Relaxed structures: BiAlO3

Biaxial strain was applied to BiAlO3 in the (0001) plane. Positive strain is tensile. Indices refer to the conventional cell of the ordered crystal (R3m). The atoms and the rest of the lattice relaxed, so that the only stress is the imposed one.

BiAlO3 (R3m), +0.5% biaxial strain in the (0001) plane, relaxed in PBEsol (VASP):
{"group": "R3m", "cell": {"a": 5.382, "c": 6.693}, "sites": [["Al", "3a", 0, 0, 0.9492], ["Bi", "3a", 0, 0, 0.5036], ["O", "9b", 0.0114, 0.5057, 0.4248]]}

BiAlO3 (R3m), +1% biaxial strain in the (0001) plane, relaxed in PBEsol (VASP):
{"group": "R3m", "cell": {"a": 5.409, "c": 6.684}, "sites": [["Al", "3a", 0, 0, 0.9497], ["Bi", "3a", 0, 0, 0.5043], ["O", "9b", 0.0117, 0.5059, 0.4244]]}

BiAlO3 (R3m), +1.5% biaxial strain in the (0001) plane, relaxed in PBEsol (VASP):
{"group": "R3m", "cell": {"a": 5.436, "c": 6.676}, "sites": [["Al", "3a", 0, 0, 0.9502], ["Bi", "3a", 0, 0, 0.5051], ["O", "9b", 0.012, 0.506, 0.424]]}

BiAlO3 (R3m), +1.5% biaxial strain in the (0001) plane, other dimensions held, relaxed in PBEsol (VASP):
{"group": "R3m", "cell": {"a": 5.436, "c": 6.703}, "sites": [["Al", "3a", 0, 0, 0.9501], ["Bi", "3a", 0, 0, 0.5062], ["O", "9b", 0.012, 0.506, 0.4236]]}
